Relaxed structures: WN

One point defect at a time was put into WN: W vacancy; N interstitial; C interstitial. The perfect cell has 36 atoms. Its lattice was held, and the atoms relaxed.

WN (P63mc), relaxed in PBEsol (VASP):
{"group": "P6_3mc", "cell": {"a": 2.89, "c": 6.412}, "sites": [["N", "2b", "1/3", "2/3", 0.0324], ["W", "2b", "1/3", "2/3", 0.3427]]}

A neutral W vacancy in WN (P63mc), 36-atom cell, relaxed in PBEsol (VASP):
{"group": "R3m", "cell": {"a": 8.669, "c": 19.237}, "sites": [["N", "3a", 0, 0, 0.112], ["N", "3a", 0, 0, 0.4372], ["N", "3a", 0, 0, 0.7682], ["N", "9b", 0.1086, 0.2171, 0.6003], ["N", "9b", 0.109, 0.5545, 0.6024], ["N", "9b", 0.1102, 0.2203, 0.2675], ["N", "18c", 0.0022, 0.3346, 0.7644], ["W", "3a", 0, 0, 0.3353], ["W", "3a", 0, 0, 0.6645], ["W", "9b", 0.1041, 0.552, 0.8296], ["W", "9b", 0.1068, 0.5534, 0.1637], ["W", "9b", 0.1097, 0.5548, 0.4991], ["W", "18c", 0.0048, 0.334, 0.9936]]}

A neutral N interstitial in WN (P63mc), 36-atom cell, relaxed in PBEsol (VASP):
37
Lattice="-4.3347 -2.5026 6.4125 0 5.0052 6.4125 -4.3347 2.5026 -6.4125" pbc="T T T"
W -5.568 1.547 -3.282
W -1.451 0.851 -1.24
W -2.882 3.423 -1.135
W -4.378 5.865 -1.094
W -7.221 0.814 -1.041
W -5.76 3.344 -1.041
W -4.256 0.789 -0.847
N -2.798 1.827 0.066
N -5.763 1.659 0.179
N -4.352 4.257 0.153
N -2.13 -0.439 1.342
W -2.781 1.492 2.042
W -8.546 1.638 2.064
W -7.136 4.079 2.064
W -4.194 4.125 2.116
W -5.702 1.624 2.157
N -2.741 3.189 3.189
N -7.123 0.733 3.324
N -4.284 0.805 3.347
N -5.642 3.299 3.324
N -1.275 1.014 3.38
N -3.922 5.601 3.575
W -2.907 3.334 5.173
W -4.275 0.8 5.343
W -5.85 3.287 5.278
N -4.454 -0.922 6.519
N -5.734 1.642 6.504
N -2.873 1.816 6.519
N -4.427 4.012 6.478
N -1.647 4.288 6.484
N -7.307 4.143 6.565
W -5.657 1.598 8.454
W -7.114 4.073 8.529
W -4.128 4.165 8.455
N -5.577 3.282 9.601
N -4.233 0.776 9.714
N -2.961 3.1 9.792

A neutral C interstitial in WN (P63mc), 36-atom cell, relaxed in PBEsol (VASP):
37
Lattice="-4.3347 -2.5026 6.4125 0 5.0052 6.4125 -4.3347 2.5026 -6.4125" pbc="T T T"
W -5.544 1.532 -3.259
W -1.402 0.888 -1.216
W -2.883 3.449 -1.184
W -7.235 0.82 -1.055
W -5.772 3.353 -1.055
W -4.392 5.873 -1.048
W -4.271 0.797 -0.797
N -2.802 1.87 0.024
N -4.336 4.215 0.146
N -5.791 1.675 0.179
N -2.146 -0.429 1.353
W -2.783 1.546 2.009
W -8.558 1.643 2.103
W -7.147 4.088 2.103
W -4.157 4.137 2.109
W -5.682 1.612 2.151
N -2.741 3.184 3.218
N -7.098 0.698 3.287
N -4.229 0.773 3.313
N -5.599 3.296 3.287
N -1.332 1.004 3.371
N -3.9 5.588 3.625
W -5.873 3.275 5.229
W -2.914 3.273 5.196
W -4.283 0.804 5.323
N -4.465 3.994 6.436
N -5.751 1.652 6.483
C -1.678 4.305 6.508
N -4.402 -0.879 6.55
N -2.885 1.749 6.55
N -7.263 4.15 6.559
W -5.653 1.596 8.447
W -4.175 4.14 8.422
W -7.106 4.034 8.521
N -5.573 3.285 9.631
N -4.248 0.784 9.748
N -2.981 3.154 9.784
